Relaxed structures: AuSn4

A uniaxial stress strained AuSn4 along [100]. Positive strain is tensile. The atoms and the rest of the lattice relaxed, so that the only stress is the imposed one.

AuSn4 (Ccce), -3% uniaxial strain along [100], relaxed in r2SCAN:
{"group": "Ccce", "origin": 2, "cell": {"a": 6.295, "b": 12.197, "c": 6.57}, "sites": [["Au", "4b", 0, 0.25, 0.75], ["Sn", "16i", 0.1673, 0.1174, 0.0806]]}

AuSn4 (Ccce), -3% uniaxial strain along [100], relaxed in PBEsol:
{"group": "Ccce", "origin": 2, "cell": {"a": 6.296, "b": 11.984, "c": 6.537}, "sites": [["Au", "4b", 0, 0.25, 0.75], ["Sn", "16i", 0.1642, 0.118, 0.0801]]}

AuSn4 (Ccce), -3% uniaxial strain along [100], relaxed in HSE06:
{"group": "Ccce", "origin": 2, "cell": {"a": 6.356, "b": 12.048, "c": 6.567}, "sites": [["Au", "4b", 0, 0.25, 0.75], ["Sn", "16i", 0.1647, 0.1182, 0.081]]}

AuSn4 (Ccce), -1.5% uniaxial strain along [100], relaxed in r2SCAN:
{"group": "Ccce", "origin": 2, "cell": {"a": 6.392, "b": 12.121, "c": 6.549}, "sites": [["Au", "4b", 0, 0.25, 0.75], ["Sn", "16i", 0.1672, 0.118, 0.082]]}

AuSn4 (Ccce), -1.5% uniaxial strain along [100], relaxed in PBEsol:
{"group": "Ccce", "origin": 2, "cell": {"a": 6.393, "b": 11.885, "c": 6.526}, "sites": [["Au", "4b", 0, 0.25, 0.75], ["Sn", "16i", 0.1638, 0.1188, 0.0815]]}

AuSn4 (Ccce), -1.5% uniaxial strain along [100], relaxed in HSE06:
{"group": "Ccce", "origin": 2, "cell": {"a": 6.454, "b": 11.939, "c": 6.559}, "sites": [["Au", "4b", 0, 0.25, 0.75], ["Sn", "16i", 0.1639, 0.119, 0.0826]]}

AuSn4 (Ccce), +1.5% uniaxial strain along [100], relaxed in r2SCAN:
{"group": "Ccce", "origin": 2, "cell": {"a": 6.587, "b": 11.925, "c": 6.519}, "sites": [["Au", "4b", 0, 0.25, 0.75], ["Sn", "16i", 0.1662, 0.1193, 0.0851]]}

AuSn4 (Ccce), +1.5% uniaxial strain along [100], relaxed in PBEsol:
{"group": "Ccce", "origin": 2, "cell": {"a": 6.588, "b": 11.653, "c": 6.511}, "sites": [["Au", "4b", 0, 0.25, 0.75], ["Sn", "16i", 0.1625, 0.1202, 0.0843]]}

AuSn4 (Ccce), +1.5% uniaxial strain along [100], relaxed in HSE06:
{"group": "Ccce", "origin": 2, "cell": {"a": 6.65, "b": 11.708, "c": 6.55}, "sites": [["Au", "4b", 0, 0.25, 0.75], ["Sn", "16i", 0.1625, 0.1204, 0.0854]]}

AuSn4 (Ccce), +3% uniaxial strain along [100], relaxed in r2SCAN:
{"group": "Ccce", "origin": 2, "cell": {"a": 6.684, "b": 11.808, "c": 6.517}, "sites": [["Au", "4b", 0, 0.25, 0.75], ["Sn", "16i", 0.1654, 0.1202, 0.0865]]}

AuSn4 (Ccce), +3% uniaxial strain along [100], relaxed in PBEsol:
{"group": "Ccce", "origin": 2, "cell": {"a": 6.685, "b": 11.588, "c": 6.488}, "sites": [["Au", "4b", 0, 0.25, 0.75], ["Sn", "16i", 0.1625, 0.1206, 0.0853]]}

AuSn4 (Ccce), +3% uniaxial strain along [100], relaxed in HSE06:
{"group": "Ccce", "origin": 2, "cell": {"a": 6.749, "b": 11.652, "c": 6.531}, "sites": [["Au", "4b", 0, 0.25, 0.75], ["Sn", "16i", 0.1625, 0.1208, 0.0862]]}

AuSn4 (Ccce), +3% uniaxial strain along [100], other dimensions held, relaxed in r2SCAN:
{"group": "Ccce", "origin": 2, "cell": {"a": 6.684, "b": 12.032, "c": 6.533}, "sites": [["Au", "4b", 0, 0.25, 0.75], ["Sn", "16i", 0.1681, 0.1202, 0.0861]]}

AuSn4 (Ccce), +3% uniaxial strain along [100], other dimensions held, relaxed in PBEsol:
{"group": "Ccce", "origin": 2, "cell": {"a": 6.685, "b": 11.764, "c": 6.523}, "sites": [["Au", "4b", 0, 0.25, 0.75], ["Sn", "16i", 0.1642, 0.121, 0.0849]]}

AuSn4 (Ccce), +3% uniaxial strain along [100], other dimensions held, relaxed in HSE06:
{"group": "Ccce", "origin": 2, "cell": {"a": 6.749, "b": 11.804, "c": 6.558}, "sites": [["Au", "4b", 0, 0.25, 0.75], ["Sn", "16i", 0.1639, 0.1213, 0.0859]]}
